FeSnSi (I4/mmm)

FeSnSi was built from FeSi2 (P4/mmm) by replacing 50% of the Si by Sn in an ordered pattern.

r2SCAN: meta-GGA DFT (our DFT code), gave the structure
HSE06: hybrid DFT (our DFT code), relaxed for itself
PBEsol: plane-wave DFT (our DFT code), relaxed for itself

Computing times, on virtual CPUs of a shared AMD EPYC server
Method | k-points | One run
r2SCAN (our DFT code) | 10×10×10 | 1.8 min on 1 CPU
r2SCAN (GPAW) | 10×10×10 | not given
PBEsol (our DFT code) | 10×10×10 | 64 s on 1 CPU
r2SCAN+SOC (VASP) | 10×10×10 | not given
LAK (VASP) | 10×10×10 | not given
HSE06 (our DFT code) | 8×8×8 | 48 s on 12 CPUs
PBEsol+DMFT (w2dynamics) | 10×10×10 | not given
One run is the wall time to compute the 6-atom cell from scratch, at fixed geometry with those k-points, plus any analysis of its bands, orbitals and charges, which differs between methods. DMFT's k-points and times are for primitive cells, which can have fewer atoms, and one run covers its bands and all the iterations of its loop.

r2SCAN tends to overstate a metal's moments. HSE06 tends to make a metal's bands too wide and its moments too large, so a GGA is often nearer to measurement. The density of states is a broadened average over interpolated bands, and can be 20% or more from the value at the Fermi level itself. The spins were started parallel, and another order may lie lower.

data_FeSnSi
_symmetry_space_group_name_H-M 'I4/mmm'
_symmetry_Int_Tables_number 139
_cell_length_a 4.131
_cell_length_b 4.131
_cell_length_c 11.139
_cell_angle_alpha 90
_cell_angle_beta 90
_cell_angle_gamma 90
loop_
_atom_site_label
_atom_site_fract_x
_atom_site_fract_y
_atom_site_fract_z
Si1 0 0 0.1116
Sn1 0 0 0.3501
Fe1 0 0.5 0

At 0 K, r2SCAN finds no imaginary vibration at the zone centre. In r2SCAN it is unstable against its elements.

Property | r2SCAN | HSE06 | PBEsol
Formation energy (eV/atom) | 0.103 | n/a | −0.170
Spin moment per atom (μB) | 0.38 | 0.72 | 0.07
Volume per atom (Å³) | 15.84 | n/a | 15.20
Bulk modulus (GPa) | n/a | n/a | 135
Density of states within 0.4 eV of E_F (states/eV per atom) | 0.43 | 0.22 | 0.57
Shear modulus (GPa) | n/a | n/a | 87

It has no band gap in r2SCAN, and the states at the Fermi level are mainly Fe d. It has none in HSE06 either. The machine-learned potential PET-OMat-S disagrees on the shear modulus, giving 63 GPa. The hybrid M06-SX in the program VASP has no result, as it failed a test of convergence. Dynamical mean-field theory (PBEsol+DMFT in w2dynamics; U = 6.6 eV and J = 0.82 eV on Fe d) describes the paramagnet at 600 K. Such results depend on U and J. The paramagnet is a Fermi liquid. It has a mass enhancement of 1.7 and no large unscreened d moment.